Computed properties of AgCuGa (R3m)

AgCuGa was built from AgCuIn (R3m; itself made from Ag by substitution) by replacing In by Ga.

PBE: plane-wave DFT (VASP), gave the structure
PET-OMAD-S: machine-learned potential, relaxed for itself

Computing times, on virtual CPUs of a shared server
Method | k-points | One run
PBE (VASP) | 15×15×15 | 3 min on 1 CPU
LAK (VASP) | 15×15×15 | 9.1 min on 4 CPUs
PET-OMAD-S | n/a | under 1 s on 1 CPU
One run is the wall time to compute the 3-atom cell from scratch, at fixed geometry with those k-points, plus any analysis of its bands, orbitals and charges, which differs between methods.

The density of states is a broadened average over interpolated bands, and can be 20% or more from the value at the Fermi level itself. The Fermi velocity is from interpolated bands, which at times puts it 10 to 20% too low.

The crystal is trigonal (R3m). Its primitive cell in extended XYZ format, in Å:
3
Lattice="-2.8975 0 0 1.4488 -2.5093 0 1.4488 0.8364 6.4353" pbc="T T T"
Cu 0 -1.673 2.218
Ag 0 0 0.038
Ga 0 0 4.179

Property | PBE | PET-OMAD-S
Formation energy (eV/atom) | 0.015 | 0.000
Volume per atom (Å³) | 15.60 | 14.62
Bulk modulus (GPa) | n/a | 109
Density of states at E_F (states/eV per atom) | 0.30 | n/a
Mean Fermi velocity (10⁵ m/s) | 10.3 | n/a

It has no band gap in PBE. With 20×20×20 k-points in place of 15×15×15, PBE gives a density of states at E_F of 0.33 states/eV per atom.

At 0 K, PET-OMAD-S finds no imaginary vibration in a supercell of 12 atoms.